Relaxed structures: ZrAl2

In ZrAl2, one Al atom in 24 (site 1 of 2) was replaced by Zn or In. All runs used one cell of 36 atoms, in which the atoms and the lattice relaxed.

Zn substituting for Al (site 1 of 2) in ZrAl2 (P63/mmc), 1 in 24, relaxed in r2SCAN (VASP):
{"group": "Amm2", "cell": {"a": 8.739, "b": 15.824, "c": 9.11}, "sites": [["Al", "2b", 0.5, 0, 0.8306], ["Al", "4c", 0.2476, 0, 0.0036], ["Al", "4d", 0, 0.0807, 0.4086], ["Al", "4d", 0, 0.0852, 0.9173], ["Al", "4d", 0, 0.1655, 0.6702], ["Al", "4d", 0, 0.248, 0.9142], ["Al", "4e", 0.5, 0.0813, 0.5858], ["Al", "4e", 0.5, 0.0852, 0.0857], ["Al", "4e", 0.5, 0.1667, 0.3295], ["Al", "4e", 0.5, 0.2481, 0.0854], ["Al", "8f", 0.2493, 0.1663, 0.4994], ["Zn", "2a", 0, 0, 0.1691], ["Zr", "4c", 0.1847, 0, 0.6669], ["Zr", "4c", 0.3162, 0, 0.3345], ["Zr", "8f", 0.1856, 0.1675, 0.1663], ["Zr", "8f", 0.3151, 0.1665, 0.8336]]}

Zn substituting for Al (site 1 of 2) in ZrAl2 (P63/mmc), 1 in 24, relaxed in PBEsol (VASP):
{"group": "Amm2", "cell": {"a": 8.708, "b": 15.759, "c": 9.07}, "sites": [["Al", "2b", 0.5, 0, 0.8306], ["Al", "4c", 0.2475, 0, 0.004], ["Al", "4d", 0, 0.0807, 0.408], ["Al", "4d", 0, 0.0853, 0.9176], ["Al", "4d", 0, 0.1653, 0.6702], ["Al", "4d", 0, 0.248, 0.914], ["Al", "4e", 0.5, 0.0813, 0.5858], ["Al", "4e", 0.5, 0.0853, 0.0857], ["Al", "4e", 0.5, 0.1667, 0.3294], ["Al", "4e", 0.5, 0.2481, 0.0854], ["Al", "8f", 0.2492, 0.1662, 0.4994], ["Zn", "2a", 0, 0, 0.1692], ["Zr", "4c", 0.1846, 0, 0.6669], ["Zr", "4c", 0.3162, 0, 0.3345], ["Zr", "8f", 0.1855, 0.1675, 0.1662], ["Zr", "8f", 0.3151, 0.1665, 0.8336]]}

In substituting for Al (site 1 of 2) in ZrAl2 (P63/mmc), 1 in 24, relaxed in r2SCAN (VASP):
{"group": "Amm2", "cell": {"a": 8.763, "b": 15.864, "c": 9.18}, "sites": [["Al", "2b", 0.5, 0, 0.1721], ["Al", "4c", 0.2532, 0, 0.0052], ["Al", "4d", 0, 0.0819, 0.5775], ["Al", "4d", 0, 0.0858, 0.0908], ["Al", "4d", 0, 0.1686, 0.3294], ["Al", "4d", 0, 0.248, 0.085], ["Al", "4e", 0.5, 0.0815, 0.4149], ["Al", "4e", 0.5, 0.0852, 0.9144], ["Al", "4e", 0.5, 0.1668, 0.6708], ["Al", "4e", 0.5, 0.2479, 0.9145], ["Al", "8f", 0.2506, 0.167, 0.5001], ["In", "2a", 0, 0, 0.8274], ["Zr", "4c", 0.1857, 0, 0.3332], ["Zr", "4c", 0.3175, 0, 0.6643], ["Zr", "8f", 0.187, 0.168, 0.8334], ["Zr", "8f", 0.3146, 0.1668, 0.1666]]}

In substituting for Al (site 1 of 2) in ZrAl2 (P63/mmc), 1 in 24, relaxed in PBEsol (VASP):
{"group": "Amm2", "cell": {"a": 8.73, "b": 15.796, "c": 9.141}, "sites": [["Al", "2b", 0.5, 0, 0.1721], ["Al", "4c", 0.253, 0, 0.0051], ["Al", "4d", 0, 0.0818, 0.5777], ["Al", "4d", 0, 0.0858, 0.0907], ["Al", "4d", 0, 0.1687, 0.3294], ["Al", "4d", 0, 0.248, 0.085], ["Al", "4e", 0.5, 0.0814, 0.4148], ["Al", "4e", 0.5, 0.0853, 0.9143], ["Al", "4e", 0.5, 0.1667, 0.6709], ["Al", "4e", 0.5, 0.2478, 0.9145], ["Al", "8f", 0.2506, 0.167, 0.5001], ["In", "2a", 0, 0, 0.8273], ["Zr", "4c", 0.1857, 0, 0.3332], ["Zr", "4c", 0.3174, 0, 0.6644], ["Zr", "8f", 0.1869, 0.1679, 0.8335], ["Zr", "8f", 0.3146, 0.1668, 0.1666]]}
